Relaxed structures: Zn2SnSi2O8

One point defect at a time was put into Zn2SnSi2O8: Zn-on-Si antisite; H interstitial. The perfect cell has 26 atoms. Its lattice was held, and the atoms relaxed.

Zn2SnSi2O8 (C2/m), relaxed in r2SCAN:
{"group": "C2/m", "cell": {"a": 12.644, "b": 2.999, "c": 9.729, "beta": 126.03}, "sites": [["O", "4i", 0.0496, 0.5, 0.8943], ["O", "4i", 0.0818, 0, 0.7014], ["O", "4i", 0.1297, 0.5, 0.4525], ["O", "4i", 0.1774, 0, 0.2087], ["Si", "4i", 0.0223, 0.5, 0.7074], ["Sn", "2a", 0, 0, 0], ["Zn", "4i", 0.2369, 0, 0.6358]]}

Zn2SnSi2O8 (C2/m), relaxed in PBEsol:
{"group": "C2/m", "cell": {"a": 12.642, "b": 3.006, "c": 9.741, "beta": 126.05}, "sites": [["O", "4i", 0.051, 0.5, 0.8954], ["O", "4i", 0.0817, 0, 0.7006], ["O", "4i", 0.1313, 0.5, 0.4538], ["O", "4i", 0.1782, 0, 0.2093], ["Si", "4i", 0.0218, 0.5, 0.7067], ["Sn", "2a", 0, 0, 0], ["Zn", "4i", 0.2382, 0, 0.636]]}

Zn2SnSi2O8 (C2/m), relaxed in r2SCAN+rVV10:
{"group": "C2/m", "cell": {"a": 12.443, "b": 3.0, "c": 9.668, "beta": 125.63}, "sites": [["O", "4i", 0.0526, 0.5, 0.896], ["O", "4i", 0.0844, 0, 0.7011], ["O", "4i", 0.1288, 0.5, 0.4514], ["O", "4i", 0.1778, 0, 0.2096], ["Si", "4i", 0.0248, 0.5, 0.7082], ["Sn", "2a", 0, 0, 0], ["Zn", "4i", 0.2369, 0, 0.6348]]}

A neutral Zn-on-Si antisite in Zn2SnSi2O8 (C2/m), 26-atom cell, spin-polarized, relaxed in r2SCAN:
26
Lattice="0 -5.9977 0 6.322 -1.4994 -0.0519 0.6643 1.4994 7.8624" pbc="T T T"
Sn 0.085 -2.994 0.028
O 5.141 -5.989 0.775
O 5.12 -3.003 0.774
O 1.067 0.053 1.695
O 1.046 -3.042 1.779
Si 4.357 -5.993 2.228
Si 4.361 -3.003 2.226
O 3.577 -4.498 2.254
O 3.588 -1.498 2.258
Zn 1.206 -1.489 2.935
Zn 1.212 -4.51 2.982
O 5.331 -5.981 3.517
O 5.394 -3.019 3.467
O 1.344 0.011 4.201
O 1.548 -3.018 4.304
Zn 5.624 -1.514 4.943
Zn 5.534 -4.478 4.965
O 3.566 -4.326 5.404
O 3.581 -1.685 5.383
Si 2.671 -3.002 5.52
Zn 2.734 -0.012 5.545
O 5.906 -5.982 6.141
O 6.036 -3.009 6.135
O 1.9 -3.003 7.014
O 1.883 0.014 7.276
Sn 0.688 -4.499 7.84

A neutral Zn-on-Si antisite in Zn2SnSi2O8 (C2/m), 26-atom cell, spin-polarized, relaxed in PBEsol (doubtful):
26
Lattice="0 -6.0114 0 6.3206 -1.5028 -0.0565 0.6585 1.5028 7.8698" pbc="T T T"
Sn 0.077 -3 0.021
O 5.128 -6.004 0.768
O 5.104 -3.01 0.765
O 1.075 0.048 1.693
O 1.042 -3.042 1.786
Si 4.356 -6.007 2.235
Si 4.358 -3.01 2.232
O 3.568 -4.51 2.26
O 3.578 -1.501 2.265
Zn 1.199 -1.487 2.929
Zn 1.201 -4.521 2.979
O 5.342 -5.995 3.528
O 5.398 -3.026 3.482
O 1.358 0.004 4.185
O 1.545 -3.013 4.288
Zn 5.533 -4.488 4.976
Zn 5.63 -1.518 4.952
O 3.553 -4.344 5.397
O 3.575 -1.68 5.384
Si 2.664 -3.006 5.523
Zn 2.715 -0.014 5.552
O 5.903 -6.001 6.131
O 6.026 -3.013 6.13
O 1.907 -3.012 7.031
O 1.899 0.013 7.299
Sn 0.675 -4.513 7.84

A neutral Zn-on-Si antisite in Zn2SnSi2O8 (C2/m), 26-atom cell, spin-polarized, relaxed in r2SCAN+rVV10:
26
Lattice="0 -6.0008 0 6.221 -1.5002 -0.0517 0.6537 1.5002 7.8526" pbc="T T T"
Sn 0.084 -2.995 0.032
O 5.028 -5.99 0.764
O 5.005 -3.007 0.759
O 1.048 0.054 1.697
O 1.032 -3.045 1.782
Si 4.26 -5.996 2.223
Si 4.265 -3.005 2.219
O 3.482 -4.501 2.26
O 3.491 -1.5 2.262
Zn 1.201 -1.488 2.929
Zn 1.197 -4.514 2.981
O 5.308 -3.019 3.45
O 5.242 -5.986 3.505
O 1.338 0.01 4.199
O 1.503 -3.019 4.312
Zn 5.485 -4.481 4.94
Zn 5.552 -1.515 4.927
O 3.527 -4.325 5.39
O 3.538 -1.686 5.37
Si 2.636 -3.004 5.52
Zn 2.715 -0.009 5.554
O 5.811 -5.987 6.127
O 5.954 -3.01 6.118
O 1.892 -3.006 7.023
O 1.882 0.015 7.287
Sn 0.673 -4.503 7.832

A neutral H interstitial in Zn2SnSi2O8 (C2/m), 26-atom cell, relaxed in r2SCAN:
27
Lattice="0 -5.9977 0 6.322 -1.4994 -0.0519 0.6643 1.4994 7.8624" pbc="T T T"
Sn 6.19 -4.515 -0.036
Sn 0.194 -5.989 0.183
O 4.977 -6.028 0.84
O 5.017 -2.967 0.799
O 0.957 -3.013 1.659
O 1.325 -0.011 1.77
Si 4.294 -5.999 2.324
Si 4.346 -2.996 2.29
O 3.551 -4.473 2.417
O 3.545 -1.524 2.428
Zn 1.276 -4.467 2.906
Zn 1.26 -1.548 2.91
O 5.435 -2.995 3.481
O 5.351 -5.997 3.559
O 1.516 -3.011 4.362
O 1.43 0.026 4.407
Zn 5.695 -4.473 4.894
Zn 5.689 -1.528 4.904
O 3.371 -1.475 5.436
O 3.36 -4.516 5.487
Si 2.608 -2.99 5.559
Si 2.539 -0.003 5.559
O 5.802 -3.01 6.168
O 5.79 -5.994 6.282
H 4.967 0.024 6.791
O 1.917 -2.956 7.032
O 1.892 -0.042 7.059

A neutral H interstitial in Zn2SnSi2O8 (C2/m), 26-atom cell, relaxed in PBEsol:
27
Lattice="0 -6.0114 0 6.3206 -1.5028 -0.0565 0.6585 1.5028 7.8698" pbc="T T T"
Sn 6.184 -4.525 -0.042
Sn 0.197 -6.006 0.186
O 4.975 -6.055 0.827
O 5.008 -2.964 0.785
O 0.953 -3.019 1.666
O 1.347 -0.009 1.771
Si 4.292 -6.014 2.324
Si 4.347 -3.002 2.291
O 3.549 -4.484 2.408
O 3.537 -1.529 2.429
Zn 1.252 -4.479 2.908
Zn 1.245 -1.548 2.909
O 5.442 -3 3.488
O 5.357 -6.012 3.566
O 1.506 -3.019 4.357
O 1.412 0.024 4.402
Zn 5.704 -4.484 4.895
Zn 5.681 -1.529 4.914
O 3.373 -1.479 5.439
O 3.363 -4.531 5.49
Si 2.606 -3 5.561
Si 2.532 -0.005 5.558
O 5.775 -3.019 6.169
O 5.791 -6.003 6.284
H 4.957 0.042 6.797
O 1.917 -2.966 7.046
O 1.896 -0.044 7.072

A neutral H interstitial in Zn2SnSi2O8 (C2/m), 26-atom cell, relaxed in r2SCAN+rVV10:
27
Lattice="0 -6.0008 0 6.221 -1.5002 -0.0517 0.6537 1.5002 7.8526" pbc="T T T"
Sn 6.092 -4.519 -0.036
Sn 0.204 -5.992 0.181
O 4.873 -6.035 0.822
O 4.924 -2.964 0.788
O 0.946 -3.015 1.661
O 1.32 -0.011 1.775
Si 4.198 -6.002 2.309
Si 4.259 -2.998 2.281
O 3.471 -4.472 2.413
O 3.462 -1.528 2.426
Zn 1.226 -4.471 2.913
Zn 1.234 -1.55 2.914
O 5.263 -6.001 3.539
O 5.346 -2.996 3.474
O 1.492 -3.015 4.368
O 1.403 0.026 4.407
Zn 5.6 -4.477 4.887
Zn 5.581 -1.527 4.9
O 3.348 -1.475 5.416
O 3.338 -4.523 5.472
Si 2.594 -2.994 5.555
Si 2.518 -0.005 5.551
O 5.7 -3.012 6.161
O 5.699 -5.995 6.275
H 4.881 0.038 6.794
O 1.924 -2.955 7.036
O 1.893 -0.046 7.058
